Relaxed structures: BeSiSb2

The amount of Ge in BeSiSb2 was varied, by putting it in place of one Si atom in cells of 40 and 16 atoms. In each cell the atoms and the lattice relaxed.

BeSiSb2 (I-42d), relaxed in HSE06 (VASP):
{"group": "I-42d", "cell": {"a": 5.795, "c": 11.592}, "sites": [["Be", "4a", 0, 0, 0], ["Sb", "8d", 0.2282, 0.75, 0.125], ["Si", "4b", 0, 0, 0.5]]}

BeSiSb2 (I-42d), relaxed in SCAN+rVV10 (VASP):
{"group": "I-42d", "cell": {"a": 5.795, "c": 11.592}, "sites": [["Be", "4a", 0, 0, 0], ["Sb", "8d", 0.2276, 0.75, 0.125], ["Si", "4b", 0, 0, 0.5]]}

Ge substituting for Si in BeSiSb2 (I-42d), 10% Ge, relaxed in HSE06 (VASP):
{"group": "I-4", "cell": {"a": 12.973, "c": 11.606}, "sites": [["Be", "2b", 0, 0, 0.5], ["Be", "2d", 0, 0.5, 0.75], ["Be", "8g", 0.0997, 0.6996, 0.0001], ["Be", "8g", 0.1003, 0.2003, 0.2509], ["Ge", "2a", 0, 0, 0], ["Sb", "8g", 0.0415, 0.3542, 0.8748], ["Sb", "8g", 0.0463, 0.8386, 0.1276], ["Sb", "8g", 0.0542, 0.8587, 0.6249], ["Sb", "8g", 0.0583, 0.3459, 0.3755], ["Sb", "8g", 0.2407, 0.7547, 0.8755], ["Si", "2c", 0, 0.5, 0.25], ["Si", "8g", 0.1004, 0.7001, 0.5002], ["Si", "8g", 0.1005, 0.2004, 0.7491]]}

Ge substituting for Si in BeSiSb2 (I-42d), 10% Ge, relaxed in PBEsol (VASP):
{"group": "I-4", "cell": {"a": 12.952, "c": 11.607}, "sites": [["Be", "2b", 0, 0, 0.5], ["Be", "2d", 0, 0.5, 0.75], ["Be", "8g", 0.0997, 0.6996, 0.0001], ["Be", "8g", 0.1003, 0.2003, 0.2509], ["Ge", "2a", 0, 0, 0], ["Sb", "8g", 0.0407, 0.3546, 0.8748], ["Sb", "8g", 0.0459, 0.8378, 0.1276], ["Sb", "8g", 0.0545, 0.8595, 0.6249], ["Sb", "8g", 0.0591, 0.3455, 0.3755], ["Sb", "8g", 0.2398, 0.7551, 0.8756], ["Si", "2c", 0, 0.5, 0.25], ["Si", "8g", 0.1004, 0.7001, 0.5001], ["Si", "8g", 0.1006, 0.2004, 0.7492]]}

Ge substituting for Si in BeSiSb2 (I-42d), 10% Ge, relaxed in r2SCAN (VASP):
{"group": "I-4", "cell": {"a": 13.03, "c": 11.665}, "sites": [["Be", "2b", 0, 0, 0.5], ["Be", "2d", 0, 0.5, 0.75], ["Be", "8g", 0.0997, 0.6996, 0.0001], ["Be", "8g", 0.1002, 0.2003, 0.2508], ["Ge", "2a", 0, 0, 0], ["Sb", "8g", 0.0417, 0.3541, 0.8748], ["Sb", "8g", 0.0464, 0.8389, 0.1276], ["Sb", "8g", 0.054, 0.8585, 0.6249], ["Sb", "8g", 0.0581, 0.346, 0.3755], ["Sb", "8g", 0.2409, 0.7546, 0.8755], ["Si", "2c", 0, 0.5, 0.25], ["Si", "8g", 0.1004, 0.7001, 0.5001], ["Si", "8g", 0.1005, 0.2004, 0.7492]]}

Ge substituting for Si in BeSiSb2 (I-42d), 10% Ge, relaxed in SCAN+rVV10 (VASP):
{"group": "I-4", "cell": {"a": 12.965, "c": 11.612}, "sites": [["Be", "2b", 0, 0, 0.5], ["Be", "2d", 0, 0.5, 0.75], ["Be", "8g", 0.0997, 0.6996, 0], ["Be", "8g", 0.1004, 0.2002, 0.2508], ["Ge", "2a", 0, 0, 0], ["Sb", "8g", 0.0413, 0.3543, 0.8748], ["Sb", "8g", 0.0461, 0.8384, 0.1275], ["Sb", "8g", 0.0542, 0.8589, 0.6249], ["Sb", "8g", 0.0586, 0.3458, 0.3754], ["Sb", "8g", 0.2405, 0.7547, 0.8755], ["Si", "2c", 0, 0.5, 0.25], ["Si", "8g", 0.1003, 0.7001, 0.5001], ["Si", "8g", 0.1005, 0.2003, 0.7494]]}

Ge substituting for Si in BeSiSb2 (I-42d), 25% Ge, relaxed in HSE06 (VASP):
16
Lattice="-2.9048 2.9048 -5.8141 2.9048 -2.9048 -5.8141 -5.8104 -5.8105 0" pbc="T T T"
Ge -2.905 -5.81 -8.719
Sb -1.45 -1.579 -7.276
Sb -4.381 -4.207 -7.24
Be -2.896 -2.9 -5.814
Be 2.896 -2.91 -5.814
Si -5.801 0.002 -5.815
Si -0.009 -0.003 -5.815
Sb -4.235 -7.261 -4.361
Sb -1.575 -4.359 -4.361
Sb -4.202 -1.429 -4.378
Sb -1.608 1.429 -4.378
Be -2.905 -5.81 -2.908
Si 0 -2.905 -2.91
Be -2.905 0 -2.906
Sb -1.455 -1.326 -1.462
Sb -4.335 -4.509 -1.426

Ge substituting for Si in BeSiSb2 (I-42d), 25% Ge, relaxed in PBEsol (VASP):
16
Lattice="-2.9018 2.9018 -5.8043 2.9018 -2.9018 -5.8043 -5.8098 -5.8098 0" pbc="T T T"
Ge -2.906 -5.808 -8.702
Sb -1.449 -1.589 -7.263
Sb -4.381 -4.194 -7.228
Be -2.895 -2.901 -5.806
Be 2.892 -2.906 -5.806
Si -5.798 -0.002 -5.804
Si -0.009 -0.001 -5.804
Sb -4.226 -7.259 -4.354
Sb -1.587 -4.357 -4.354
Sb -4.189 -1.433 -4.37
Sb -1.618 1.43 -4.37
Be -2.906 -5.808 -2.906
Si -0.002 -2.903 -2.905
Be -2.903 -0.002 -2.902
Sb -1.456 -1.316 -1.459
Sb -4.334 -4.521 -1.423

Ge substituting for Si in BeSiSb2 (I-42d), 25% Ge, relaxed in r2SCAN (VASP):
16
Lattice="-2.9187 2.9187 -5.8361 2.9187 -2.9187 -5.8361 -5.8425 -5.8425 0" pbc="T T T"
Ge -2.923 -5.841 -8.753
Sb -4.404 -4.234 -7.268
Sb -1.457 -1.585 -7.303
Be -2.912 -2.917 -5.837
Be 2.91 -2.922 -5.837
Si -5.832 0 -5.836
Si -0.008 -0.002 -5.836
Sb -4.264 -7.3 -4.377
Sb -1.582 -4.382 -4.377
Sb -4.228 -1.44 -4.395
Sb -1.612 1.438 -4.395
Be -2.923 -5.841 -2.919
Si -0.001 -2.92 -2.92
Be -2.92 -0.001 -2.919
Sb -1.464 -1.337 -1.467
Sb -4.359 -4.529 -1.432

Ge substituting for Si in BeSiSb2 (I-42d), 25% Ge, relaxed in SCAN+rVV10 (VASP):
16
Lattice="-2.9035 2.9035 -5.8094 2.9035 -2.9035 -5.8094 -5.8148 -5.8147 0" pbc="T T T"
Sb -1.449 -1.582 -7.269
Sb -4.382 -4.207 -7.234
Be -2.895 -2.905 -5.81
Be 2.891 -2.906 -5.81
Si -5.804 -0.003 -5.81
Si -0.007 -0.001 -5.81
Sb -4.238 -7.264 -4.355
Sb -1.58 -4.361 -4.355
Sb -4.201 -1.434 -4.376
Sb -1.61 1.43 -4.376
Be -2.909 -5.813 -2.905
Ge -5.813 -2.909 -2.906
Si -0.002 -2.905 -2.906
Be -2.905 -0.002 -2.905
Sb -1.459 -1.325 -1.46
Sb -4.34 -4.515 -1.425
